Relaxed structures: Cd3SeTe2

In Cd3SeTe2, every Cd atom was replaced by Zn, Hg or Pb. Each began in the structure of Cd3SeTe2, and the atoms and the lattice relaxed within its symmetry.

Cd3SeTe2 (P3m1), relaxed in PBEsol (GPAW):
{"group": "P3m1", "cell": {"a": 4.484, "c": 10.971}, "sites": [["Cd", "1a", 0, 0, 0.654], ["Cd", "1b", "1/3", "2/3", 0.9994], ["Cd", "1c", "2/3", "1/3", 0.3464], ["Se", "1a", 0, 0, 0.4142], ["Te", "1b", "1/3", "2/3", 0.7452], ["Te", "1c", "2/3", "1/3", 0.0908]]}

Zn3SeTe2 (P3m1), relaxed in PBEsol (GPAW):
{"group": "P3m1", "cell": {"a": 4.19, "c": 10.242}, "sites": [["Se", "1a", 0, 0, 0.4155], ["Te", "1b", "1/3", "2/3", 0.7447], ["Te", "1c", "2/3", "1/3", 0.0902], ["Zn", "1a", 0, 0, 0.6538], ["Zn", "1b", "1/3", "2/3", 0.9994], ["Zn", "1c", "2/3", "1/3", 0.3464]]}

Hg3SeTe2 (P3m1), relaxed in PBEsol (GPAW):
{"group": "P3m1", "cell": {"a": 4.523, "c": 11.064}, "sites": [["Hg", "1a", 0, 0, 0.6555], ["Hg", "1b", "1/3", "2/3", 0.9988], ["Hg", "1c", "2/3", "1/3", 0.3451], ["Se", "1a", 0, 0, 0.415], ["Te", "1b", "1/3", "2/3", 0.7456], ["Te", "1c", "2/3", "1/3", 0.0899]]}

Pb3SeTe2 (P3m1), unstable to distortion according to a learned potential, relaxed in PBEsol (GPAW):
{"group": "P3m1", "cell": {"a": 4.317, "c": 15.144}, "sites": [["Pb", "1a", 0, 0, 0.6459], ["Pb", "1b", "1/3", "2/3", 0.9902], ["Pb", "1c", "2/3", "1/3", 0.3321], ["Se", "1a", 0, 0, 0.4241], ["Te", "1b", "1/3", "2/3", 0.7568], ["Te", "1c", "2/3", "1/3", 0.1009]]}

Hg3SeTe2 (P3m1), held on the lattice of Cd3SeTe2, relaxed in PBEsol (GPAW):
{"group": "P3m1", "cell": {"a": 4.484, "c": 10.971}, "sites": [["Hg", "1a", 0, 0, 0.6552], ["Hg", "1b", "1/3", "2/3", 0.9988], ["Hg", "1c", "2/3", "1/3", 0.3456], ["Se", "1a", 0, 0, 0.4145], ["Te", "1b", "1/3", "2/3", 0.7456], ["Te", "1c", "2/3", "1/3", 0.0903]]}
